Orthorhombic InGa5Sb3Bi2As from first principles

This crystal was derived from InGa5P3As3 (Pmm2; itself made from GaAs by substitution) by replacing P by Sb, then replacing 66.7% of the As by Bi in an ordered pattern.

r2SCAN: meta-GGA DFT (VASP), gave the structure
PBEsol: plane-wave DFT (VASP), relaxed for itself
PET-MAD-S 1.6: machine-learned potential, relaxed for itself

Computing times, on virtual CPUs of a shared Intel Xeon server
Method | k-points | One run
r2SCAN (VASP) | 7×2×5 | not given
r2SCAN (GPAW) | 7×2×5 | 4 min on 8 CPUs
PBEsol (VASP) | 7×2×5 | not given
PET-MAD-S 1.6 | n/a | under 1 s on 1 CPU
One run is the wall time to compute the 12-atom cell from scratch, at fixed geometry with those k-points, plus any analysis of its bands, orbitals and charges, which differs between methods.

The density of states is a broadened average over interpolated bands, and can be 20% or more from the value at the Fermi level itself.

data_InGa5Sb3Bi2As
_symmetry_space_group_name_H-M 'Pmm2'
_symmetry_Int_Tables_number 25
_cell_length_a 4.379
_cell_length_b 13.184
_cell_length_c 6.191
_cell_angle_alpha 90
_cell_angle_beta 90
_cell_angle_gamma 90
loop_
_atom_site_label
_atom_site_fract_x
_atom_site_fract_y
_atom_site_fract_z
Sb1 0 0.1791 0.2553
Sb2 0.5 0 0.7229
Ga1 0 0.3483 0.0166
Ga2 0.5 0.5 0.4718
Ga3 0.5 0.1705 0.4994
Bi1 0.5 0.3396 0.7538
As1 0 0.5 0.2536
In1 0 0 0.0016

At 0 K, PET-MAD-S 1.6 finds no imaginary vibration in a supercell of 48 atoms. Its r2SCAN energy of mixing from InGa5Sb3As3 and InGa5Sb3Bi3 in the Pmm2 structure is +7 meV/atom.

Property | r2SCAN | PBEsol | PET-MAD-S 1.6
Formation energy (eV/atom) | −0.171 | −0.060 | −0.174
Volume per atom (Å³) | 29.78 | 29.46 | 29.82
Bulk modulus (GPa) | n/a | n/a | 46
Density of states within 0.4 eV of E_F (states/eV per atom) | 0.04 | 0.07 | n/a

It has no band gap in r2SCAN.